Computed properties of Cs2S2O5 (P1)

Cs2S2O5 was built from Cs2Se2O5 (P1) by replacing Se by S.

Structure relaxed by PBEsol in our DFT code. Also run on that structure: the hybrid HSE06 (VASP). Relaxed separately: the machine-learned potential SevenNet-l3i5.

Computing times, on virtual CPUs of a shared AMD EPYC server
Method | k-points | One run
PBEsol (our DFT code) | 5×6×4 | 70 s on 1 CPU
r2SCAN (our DFT code) | 5×6×4 | 56 s on 1 CPU
Hartree-Fock (VASP) | 3×3×2 | not given
HSE06 (VASP) | 3×3×2 | not given
HSE06+BSE (VASP) | 5×6×4 | not given
SevenNet-l3i5 | n/a | under 1 s on 1 CPU
One run is the wall time to compute the 9-atom cell from scratch, at fixed geometry with those k-points, plus any analysis of its bands, orbitals and charges, which differs between methods. The time of a method with +BSE in its name includes its semilocal bands and screening, but not the run whose gap it borrows.

The cell's proportions changed by 30% as it relaxed. The formation energy's elemental references include the S8 molecule.

The crystal is triclinic (P1). Its primitive cell in extended XYZ format, in Å:
9
Lattice="5.552 0.1585 0.5298 0.2136 5.2876 -0.434 2.1161 1.6556 7.1362" pbc="T T T"
O 3.275 3.672 0.337
O 3.626 4.006 6.41
O 5.06 5.918 3.116
O 1.315 1.039 4.306
O 5.693 4.507 5.105
S 5.618 6.199 4.475
S 5.113 4.112 6.63
Cs 0.332 5.127 -0.256
Cs 2.996 3.511 3.43

Method | Band gap (eV) | Formation energy (eV/atom) | Volume per atom (Å³) | Mean static permittivity
PBEsol | 3.78 | −1.624 | 23.04 | 6.2
HSE06 | 5.24 | n/a | n/a | n/a
SevenNet-l3i5 | n/a | −1.560 | 25.13 | n/a

In PBEsol the gap is indirect; the valence edge is mainly O p; the conduction edge is mainly S p and O p. Hartree-Fock typically makes a semiconductor's gap 5.9 eV too wide. Hartree-Fock in the program VASP disagrees on the band gap, giving 12.85 eV. Local-orbital LDA in the program SIESTA disagrees on the volume per atom, giving 20.35 Å³. TM in the program VASP has no result, as its relaxation didn't settle in 14 steps. Excitons were added by the Bethe-Salpeter equation (HSE06+BSE, in VASP), on PBEsol bands moved rigidly to the gap of HSE06. In tests, such excitons' binding energies lay up to 35% above those of published calculations. The ions are held still. In a polar crystal their screening weakens the real binding, at times severalfold if it is well under 1 eV. The equation's k-mesh and limited bands can put its refractive index 5% off, or 10% near the absorption edge. HSE06's gap is often 1 to 3 eV too narrow in a wide-gap crystal, and about 1 eV in a thin film, which puts the excitons too low by as much, and an index up to 15% too high. In HSE06+BSE, the lowest direct exciton's binding energy is 2.23 eV, the lowest bright exciton's energy is 3.11 eV and the mean refractive index at 589 nm is 1.73. The binding energy counts from the smallest direct gap, and that exciton is bright.

At 0 K, PBEsol finds no imaginary vibration at the zone centre.